Relaxed structures: Al6AsP5

In Al6AsP5, every P atom was replaced by N or Sb. Each began in the structure of Al6AsP5, and the atoms and the lattice relaxed within its symmetry.

Al6AsN5 (Cm), relaxed in r2SCAN (VASP):
{"group": "Cm", "cell": {"a": 5.586, "b": 9.76, "c": 5.566, "beta": 108.63}, "sites": [["Al", "2a", 0.1589, 0, 0.4483], ["Al", "2a", 0.2182, 0.5, 0.0131], ["Al", "4b", 0.1426, 0.1969, 0.0139], ["Al", "4b", 0.1688, 0.3352, 0.5043], ["As", "2a", 0.2884, 0, 0.8814], ["N", "2a", 0.297, 0.5, 0.3736], ["N", "4b", 0.2904, 0.335, 0.8743], ["N", "4b", 0.292, 0.1762, 0.3743]]}

Al6AsN5 (Cm), relaxed in PBEsol (VASP):
{"group": "Cm", "cell": {"a": 5.589, "b": 9.783, "c": 5.567, "beta": 108.48}, "sites": [["Al", "2a", 0.1599, 0, 0.447], ["Al", "2a", 0.2197, 0.5, 0.0136], ["Al", "4b", 0.1411, 0.1981, 0.0143], ["Al", "4b", 0.1689, 0.3355, 0.5042], ["As", "2a", 0.2879, 0, 0.8827], ["N", "2a", 0.2975, 0.5, 0.3742], ["N", "4b", 0.2898, 0.3352, 0.8731], ["N", "4b", 0.2928, 0.1765, 0.3747]]}

Al6Sb5As (Cm), relaxed in r2SCAN (VASP):
{"group": "Cm", "cell": {"a": 7.467, "b": 12.938, "c": 7.467, "beta": 109.43}, "sites": [["Al", "2a", 0.1488, 0.5, 0.9934], ["Al", "2a", 0.1727, 0, 0.5197], ["Al", "4b", 0.1666, 0.3327, 0.4984], ["Al", "4b", 0.1726, 0.1568, 0.995], ["As", "2a", 0.2921, 0, 0.8753], ["Sb", "2a", 0.2928, 0.5, 0.3741], ["Sb", "4b", 0.2909, 0.1637, 0.3744], ["Sb", "4b", 0.2917, 0.3323, 0.8759]]}

Al6Sb5As (Cm), relaxed in PBEsol (VASP):
{"group": "Cm", "cell": {"a": 7.452, "b": 12.912, "c": 7.452, "beta": 109.42}, "sites": [["Al", "2a", 0.1607, 0, 0.4804], ["Al", "2a", 0.1843, 0.5, 0.0066], ["Al", "4b", 0.1609, 0.1568, 0.0049], ["Al", "4b", 0.1667, 0.3327, 0.5015], ["As", "2a", 0.0411, 0, 0.1247], ["Sb", "2a", 0.0403, 0.5, 0.6261], ["Sb", "4b", 0.0417, 0.3322, 0.1239], ["Sb", "4b", 0.0426, 0.1637, 0.6257]]}
